Relaxed structures: Y2Sc2InN5

One point defect at a time was put into Y2Sc2InN5: In-on-Sc antisite (site 1 of 2); In-on-Sc antisite (site 2 of 2); Y vacancy (site 2 of 2). The perfect cell has 30 atoms. Its lattice was held, and the atoms relaxed.

A neutral In-on-Sc antisite (site 1 of 2) in Y2Sc2InN5 (Cm), 30-atom cell, relaxed in PBEsol (Quantum ESPRESSO):
30
Lattice="-5.1922 0 5.2318 5.2052 0 5.2449 -5.1987 7.026 -0.0065" pbc="T T T"
Y -2.071 2.347 1.036
Y -4.169 4.692 2.108
N 1.057 0 2.185
In -1.028 0 3.151
N -1.094 2.434 3.169
N -6.293 4.592 3.162
Sc -1.029 4.678 3.185
N -3.1 0 4.175
Sc 2.113 0 4.18
N 2.175 2.333 4.166
Sc -3.125 2.353 4.179
N -3.023 4.693 4.16
N -5.152 2.341 5.149
N 0.069 0 5.175
In -0.008 2.359 5.227
In -5.206 4.667 5.22
N 0.046 4.685 5.156
Y -2.057 0 6.245
N 3.087 0 6.209
N -2.106 2.345 6.26
N -7.305 4.681 6.253
Y -2.064 4.679 6.274
Y 1.034 0 7.348
Y -4.162 2.334 7.347
N 1.029 2.339 7.484
N -4.169 4.687 7.477
N -1.092 0 8.377
Sc -1.022 2.348 8.424
Sc -3.118 4.673 9.417
In -0.005 0 10.423

A neutral In-on-Sc antisite (site 2 of 2) in Y2Sc2InN5 (Cm), 30-atom cell, relaxed in PBEsol (Quantum ESPRESSO):
30
Lattice="-5.1922 0 5.2318 5.2052 0 5.2449 -5.1987 7.026 -0.0065" pbc="T T T"
Y -2.075 2.339 1.021
N 0.967 0 2.127
Y -4.165 4.692 2.107
N -1.092 2.349 3.15
N -6.291 4.677 3.143
Sc -1.053 0 3.151
Sc -1.019 4.656 3.174
N -3.007 0 4.149
In 2.104 0 4.182
Sc -3.122 2.349 4.166
N 2.166 2.444 4.169
N -3.032 4.582 4.162
N 0.038 0 5.143
N -5.162 2.344 5.137
N 0.037 4.682 5.143
In -0.033 2.364 5.215
In -5.232 4.662 5.208
Y -2.06 0 6.262
N -2.094 2.337 6.299
N -7.293 4.689 6.292
Y -2.069 4.687 6.26
N 3.156 0 6.361
Y 1.033 0 7.349
Y -4.158 2.334 7.345
N 1.008 2.338 7.472
N -4.191 4.688 7.466
N -1.046 0 8.403
Sc -1.013 2.37 8.412
Sc -3.115 4.677 9.404
In 0.028 0 10.453

A neutral Y vacancy (site 2 of 2) in Y2Sc2InN5 (Cm), 30-atom cell, relaxed in PBEsol (Quantum ESPRESSO):
29
Lattice="-5.1922 0 5.2318 5.2052 0 5.2449 -5.1987 7.026 -0.0065" pbc="T T T"
Y -2.164 2.284 1.061
Y -4.185 4.727 2.091
N 1.057 0 2.252
Sc -1.108 0 3.127
N -1.128 2.308 3.144
N -6.327 4.718 3.137
Sc -0.991 4.712 3.177
Sc -3.138 2.297 4.146
Sc 2.05 0 4.236
N 2.156 2.321 4.176
N -3.043 4.705 4.17
N -2.976 0 4.273
N 0.005 0 4.993
N -5.152 2.355 5.121
N 0.046 4.671 5.127
In -0.005 2.313 5.248
In -5.204 4.713 5.241
N 3.291 0 6.194
Y -1.895 0 6.316
N -2.073 2.342 6.291
N -7.272 4.684 6.284
Y -2.157 4.742 6.299
Y -4.178 2.299 7.33
N 0.993 2.462 7.493
N -4.206 4.564 7.486
Sc -0.984 2.314 8.415
N -1.177 0 8.462
Sc -3.132 4.729 9.384
In 0.076 0 10.306
